Crystal record: Pb2ZrNbO6 (I4mm)

Pb2ZrNbO6 was modelled from Pb2ZrTiO6 (I4mm; itself made from PbTiO3 by substitution) by replacing Ti by Nb.

How was it computed?
We optimised the atoms and lattice with plane-wave PBE in VASP, keeping the symmetry. For comparison we relaxed it with the machine-learned potential MACE-MPA-0.

Computing times, on virtual CPUs of a shared server
Method | k-points | One run
PBE (VASP) | 7×7×7 | 3.7 min on 2 CPUs
SCAN (VASP) | 7×7×7 | 9.4 min on 2 CPUs
MACE-MPA-0 | n/a | under 1 s on 1 CPU
One run is the wall time to compute the 10-atom cell from scratch, at fixed geometry with those k-points, plus any analysis of its bands, orbitals and charges, which differs between methods.

The density of states is a broadened average over interpolated bands, and can be 20% or more from the value at the Fermi level itself.

Where are the atoms?
data_Pb2ZrNbO6
_symmetry_space_group_name_H-M 'I4mm'
_symmetry_Int_Tables_number 107
_cell_length_a 5.879
_cell_length_b 5.879
_cell_length_c 8.281
_cell_angle_alpha 90
_cell_angle_beta 90
_cell_angle_gamma 90
loop_
_atom_site_label
_atom_site_fract_x
_atom_site_fract_y
_atom_site_fract_z
O1 0.2549 0.2549 0.2536
O2 0 0 0.5186
O3 0 0 0.0066
Nb1 0 0 0.769
Zr1 0 0 0.271
Pb1 0 0.5 0.0553

What does the calculation predict?
Formation energy (eV/atom): PBE gives −2.233, MACE-MPA-0 gives −2.336
Volume per atom (Å³): PBE gives 14.31, MACE-MPA-0 gives 14.78
Bulk modulus (GPa): MACE-MPA-0 gives 105
Density of states at E_F (states/eV per atom): PBE gives 0.39

It has no band gap in PBE.

What is known of its stability?
At 0 K, MACE-MPA-0 finds no imaginary vibration in a supercell of 80 atoms.